Relaxed structures: Pt2Si

In Pt2Si, one Si atom in 8 was replaced by Ga or Ge. All runs used one cell of 24 atoms, in which the atoms and the lattice relaxed.

Ga substituting for Si in Pt2Si (I4/mmm), 1 in 8, relaxed in PBEsol (VASP):
{"group": "I4/mmm", "cell": {"a": 8.084, "c": 11.272}, "sites": [["Ga", "2a", 0, 0, 0], ["Pt", "16n", 0, 0.2487, 0.3756], ["Pt", "16n", 0, 0.255, 0.1272], ["Si", "2b", 0, 0, 0.5], ["Si", "4c", 0, 0.5, 0], ["Si", "8f", 0.25, 0.25, 0.25]]}

Ge substituting for Si in Pt2Si (I4/mmm), 1 in 8, relaxed in PBEsol (VASP):
{"group": "I4/mmm", "cell": {"a": 7.873, "c": 11.952}, "sites": [["Ge", "2a", 0, 0, 0], ["Pt", "16n", 0, 0.2493, 0.3758], ["Pt", "16n", 0, 0.2533, 0.1281], ["Si", "2b", 0, 0, 0.5], ["Si", "4c", 0, 0.5, 0], ["Si", "8f", 0.25, 0.25, 0.25]]}
